PB3O6 (C2)

PB3O6 was built from BiB3O6 (C2) by replacing Bi by P.

How was it computed?
VASP relaxed the cell in r2SCAN, with PBE PAW potentials (B, O, P), a 520 eV cutoff, Gaussian smearing of 0.02 eV. That geometry also served for the hybrid HSE06 (VASP). A copy was also relaxed with PBEsol (VASP) and the machine-learned potential PET-OMAD-S.

Computing times, on virtual CPUs of a shared Intel Xeon server
Method | k-points | One run
r2SCAN (VASP) | 6×6×4 | 2.4 min on 1 CPU
PBEsol (VASP) | 6×6×4 | 72 s on 1 CPU
revTPSS (VASP) | 6×6×4 | 3.7 min on 1 CPU
mTASK (VASP) | 6×6×4 | 1.8 min on 1 CPU
PBE0 (VASP) | 4×4×2 | 5.1 min on 2 CPUs
HSE06 (VASP) | 4×4×2 | 5.6 min on 2 CPUs
HSE06+BSE (VASP) | 6×6×4 | 8.6 min on 16 CPUs
PET-OMAD-S | n/a | under 1 s on 1 CPU
One run is the wall time to compute the 10-atom cell from scratch, at fixed geometry with those k-points, plus any analysis of its bands, orbitals and charges, which differs between methods. The time of a method with +BSE in its name includes its semilocal bands and screening, but not the run whose gap it borrows.

A machine-learned potential finds that this structure, once disturbed, distorts and gains at least 6 meV per atom. The formation energy's elemental references include orthorhombic P.

Where are the atoms?
Monoclinic, C2 (No. 5), with a = 7.051 Å, b = 4.865 Å, c = 6.252 Å, β = 106.8°
B 2b (0, 0.715, 1/2), 4c (0.258, 0.058, 0.704)
O 4c (0.406, 0.400, 0.304), 4c (0.352, 0.042, 0.547), 4c (0.178, 0.723, 0.107)
P 2a (0, 0.924, 0)

What does the calculation predict?
Band gap (eV): r2SCAN gives 5.02, HSE06 gives 6.12, PBEsol gives 4.61
Formation energy (eV/atom): r2SCAN gives −2.303, PBEsol gives −2.225
Volume per atom (Å³): r2SCAN gives 10.27, PBEsol gives 10.41, PET-OMAD-S gives 10.39
Harmonic-mean electron mass (m_e): r2SCAN gives 1.504, PBEsol gives 1.614
Harmonic-mean hole mass (m_e): PBEsol gives 5.02
Long-wavelength refractive index: PBEsol gives 1.77
Highest TO phonon at Γ (cm⁻¹): PBEsol gives 1458, PET-OMAD-S gives 1457

In r2SCAN the valence edge is mainly O p; the conduction edge is mainly P p and O p. Excitons were added by the Bethe-Salpeter equation (HSE06+BSE, in VASP), on PBEsol bands moved rigidly to the gap of HSE06. In tests, such excitons' binding energies lay up to 35% above those of published calculations. The ions are held still. In a polar crystal their screening weakens the real binding, at times severalfold if it is well under 1 eV. The equation's k-mesh and limited bands can put its refractive index 5% off, or 10% near the absorption edge. HSE06's gap is often 1 to 3 eV too narrow in a wide-gap crystal, and about 1 eV in a thin film, which puts the excitons too low by as much, and an index up to 15% too high. In HSE06+BSE, the lowest direct exciton's binding energy is 1.09 eV, the lowest bright exciton's energy is 5.09 eV and the mean refractive index at 589 nm is 1.88. The binding energy counts from the smallest direct gap, and that exciton is bright.

What is known of its stability?
At 0 K, PBEsol finds it unstable, with imaginary vibration at the zone centre (down to 58i cm⁻¹).